Relaxed structures: Nb3In

In Nb3In, one Nb atom in 24 was replaced by Sc, Mn or Mo. All runs used one cell of 32 atoms, in which the atoms and the lattice relaxed.

Nb3In (Pm-3n), relaxed in r2SCAN+rVV10:
{"group": "Pm-3n", "cell": {"a": 5.291}, "sites": [["In", "2a", 0, 0, 0], ["Nb", "6d", 0, 0.25, 0.5]]}

Sc substituting for Nb in Nb3In (Pm-3n), 1 in 24, relaxed in r2SCAN:
{"group": "I-4m2", "cell": {"a": 10.624, "c": 10.681}, "sites": [["In", "8i", 0, 0.2472, 0.3697], ["In", "8i", 0, 0.2531, 0.8774], ["Nb", "2a", 0, 0, 0], ["Nb", "2b", 0, 0, 0.5], ["Nb", "2c", 0, 0.5, 0.25], ["Nb", "4e", 0, 0, 0.2402], ["Nb", "4f", 0, 0.5, 0.0168], ["Nb", "16j", 0.1201, 0.2462, 0.6193], ["Nb", "16j", 0.1302, 0.2487, 0.1249], ["Sc", "2d", 0, 0.5, 0.75]]}

Sc substituting for Nb in Nb3In (Pm-3n), 1 in 24, relaxed in PBEsol:
{"group": "I-4m2", "cell": {"a": 10.524, "c": 10.6}, "sites": [["In", "8i", 0, 0.2481, 0.3702], ["In", "8i", 0, 0.2524, 0.8762], ["Nb", "2a", 0, 0, 0], ["Nb", "2b", 0, 0, 0.5], ["Nb", "2c", 0, 0.5, 0.25], ["Nb", "4e", 0, 0, 0.2427], ["Nb", "4f", 0, 0.5, 0.0145], ["Nb", "16j", 0.1212, 0.2466, 0.6192], ["Nb", "16j", 0.1284, 0.2487, 0.1245], ["Sc", "2d", 0, 0.5, 0.75]]}

Sc substituting for Nb in Nb3In (Pm-3n), 1 in 24, relaxed in r2SCAN+rVV10:
{"group": "I-4m2", "cell": {"a": 10.591, "c": 10.647}, "sites": [["In", "8i", 0, 0.2473, 0.3699], ["In", "8i", 0, 0.253, 0.8773], ["Nb", "2a", 0, 0, 0], ["Nb", "2b", 0, 0, 0.5], ["Nb", "2c", 0, 0.5, 0.25], ["Nb", "4e", 0, 0, 0.2408], ["Nb", "4f", 0, 0.5, 0.0162], ["Nb", "16j", 0.1204, 0.2463, 0.6195], ["Nb", "16j", 0.1298, 0.2487, 0.125], ["Sc", "2d", 0, 0.5, 0.75]]}

Mn substituting for Nb in Nb3In (Pm-3n), 1 in 24, spin-polarized, relaxed in r2SCAN:
{"group": "I-4m2", "cell": {"a": 10.586, "c": 10.639}, "sites": [["In", "8i", 0, 0.2476, 0.3704], ["In", "8i", 0, 0.2558, 0.8752], ["Mn", "2d", 0, 0.5, 0.75], ["Nb", "2a", 0, 0, 0], ["Nb", "2b", 0, 0, 0.5], ["Nb", "2c", 0, 0.5, 0.25], ["Nb", "4e", 0, 0, 0.2394], ["Nb", "4f", 0, 0.5, 0.0115], ["Nb", "16j", 0.1206, 0.2478, 0.6209], ["Nb", "16j", 0.1297, 0.2494, 0.1233]]}

Mn substituting for Nb in Nb3In (Pm-3n), 1 in 24, spin-polarized, relaxed in PBEsol:
{"group": "I-4m2", "cell": {"a": 10.484, "c": 10.516}, "sites": [["In", "8i", 0, 0.2489, 0.3724], ["In", "8i", 0, 0.2553, 0.874], ["Mn", "2d", 0, 0.5, 0.75], ["Nb", "2a", 0, 0, 0], ["Nb", "2b", 0, 0, 0.5], ["Nb", "2c", 0, 0.5, 0.25], ["Nb", "4e", 0, 0, 0.2427], ["Nb", "4f", 0, 0.5, 0.0041], ["Nb", "16j", 0.1221, 0.2491, 0.6232], ["Nb", "16j", 0.1276, 0.2498, 0.1235]]}

Mn substituting for Nb in Nb3In (Pm-3n), 1 in 24, spin-polarized, relaxed in r2SCAN+rVV10:
{"group": "I-4m2", "cell": {"a": 10.552, "c": 10.606}, "sites": [["In", "8i", 0, 0.2478, 0.3705], ["In", "8i", 0, 0.2556, 0.8749], ["Mn", "2d", 0, 0.5, 0.75], ["Nb", "2a", 0, 0, 0], ["Nb", "2b", 0, 0, 0.5], ["Nb", "2c", 0, 0.5, 0.25], ["Nb", "4e", 0, 0, 0.2401], ["Nb", "4f", 0, 0.5, 0.0107], ["Nb", "16j", 0.1208, 0.248, 0.6211], ["Nb", "16j", 0.1293, 0.2494, 0.1231]]}

Mo substituting for Nb in Nb3In (Pm-3n), 1 in 24, relaxed in r2SCAN:
{"group": "I-4m2", "cell": {"a": 10.582, "c": 10.624}, "sites": [["In", "8i", 0, 0.2484, 0.8716], ["In", "8i", 0, 0.2525, 0.3771], ["Mo", "2d", 0, 0.5, 0.75], ["Nb", "2a", 0, 0, 0], ["Nb", "2b", 0, 0, 0.5], ["Nb", "2c", 0, 0.5, 0.25], ["Nb", "4e", 0, 0, 0.2579], ["Nb", "4f", 0, 0.5, 0.5126], ["Nb", "16j", 0.1207, 0.2506, 0.1243], ["Nb", "16j", 0.1283, 0.2506, 0.6251]]}

Mo substituting for Nb in Nb3In (Pm-3n), 1 in 24, relaxed in PBEsol:
{"group": "I-4m2", "cell": {"a": 10.493, "c": 10.518}, "sites": [["In", "8i", 0, 0.2498, 0.8739], ["In", "8i", 0, 0.251, 0.3762], ["Mo", "2d", 0, 0.5, 0.75], ["Nb", "2a", 0, 0, 0], ["Nb", "2b", 0, 0, 0.5], ["Nb", "2c", 0, 0.5, 0.25], ["Nb", "4e", 0, 0, 0.2524], ["Nb", "4f", 0, 0.5, 0.5079], ["Nb", "16j", 0.1234, 0.2509, 0.1251], ["Nb", "16j", 0.1256, 0.2507, 0.6258]]}

Mo substituting for Nb in Nb3In (Pm-3n), 1 in 24, relaxed in r2SCAN+rVV10:
{"group": "I-4m2", "cell": {"a": 10.557, "c": 10.586}, "sites": [["In", "8i", 0, 0.2485, 0.8724], ["In", "8i", 0, 0.2523, 0.3774], ["Mo", "2d", 0, 0.5, 0.75], ["Nb", "2a", 0, 0, 0], ["Nb", "2b", 0, 0, 0.5], ["Nb", "2c", 0, 0.5, 0.25], ["Nb", "4e", 0, 0, 0.257], ["Nb", "4f", 0, 0.5, 0.5119], ["Nb", "16j", 0.1212, 0.2507, 0.1249], ["Nb", "16j", 0.1278, 0.2507, 0.6256]]}
